Hexagonal CoCuSb3 from first principles

This crystal was derived from Cu2Sn3 (P63/mmc) by replacing 50% of the Cu by Co in an ordered pattern, then replacing Sn by Sb.

We optimised the atoms and lattice with plane-wave r2SCAN in VASP, keeping the symmetry. For comparison we relaxed it with PBEsol (VASP) and the machine-learned potential MACE-MPA-0.

Computing times, on virtual CPUs of a shared Intel Xeon server
Method | k-points | One run
r2SCAN (VASP) | 9×9×3 | not given
r2SCAN (GPAW) | 9×9×3 | 3.7 min on 8 CPUs
PBEsol (VASP) | 9×9×3 | not given
SCAN+rVV10 (VASP) | 9×9×3 | not given
LAK (VASP) | 9×9×3 | not given
MACE-MPA-0 | n/a | under 1 s on 1 CPU
One run is the wall time to compute the 10-atom cell from scratch, at fixed geometry with those k-points, plus any analysis of its bands, orbitals and charges, which differs between methods.

The properties listed below are for a state with no moment on Co. The density of states is a broadened average over interpolated bands, and can be 20% or more from the value at the Fermi level itself.

Hexagonal, P63mc (No. 186), with a = 4.229 Å, c = 13.033 Å
Co 2b (1/3, 2/3, 0.1423)
Cu 2b (1/3, 2/3, 0.3447)
Sb 2a (0, 0, 0.2419), 2b (2/3, 1/3, 0.0853), 2b (2/3, 1/3, 0.4358)

At 0 K, MACE-MPA-0 finds no imaginary vibration in a supercell of 40 atoms. In r2SCAN it is unstable against its elements.

Property | Method and value
Formation energy (eV/atom) | r2SCAN gives 0.126, PBEsol gives 0.019, MACE-MPA-0 gives 0.030
Volume per atom (Å³) | r2SCAN gives 20.19, PBEsol gives 19.75, MACE-MPA-0 gives 20.65
Bulk modulus (GPa) | MACE-MPA-0 gives 86
Density of states at E_F (states/eV per atom) | r2SCAN gives 0.58, PBEsol gives 0.60

It has no band gap in r2SCAN, and the states at the Fermi level are mainly Co d and Sb p.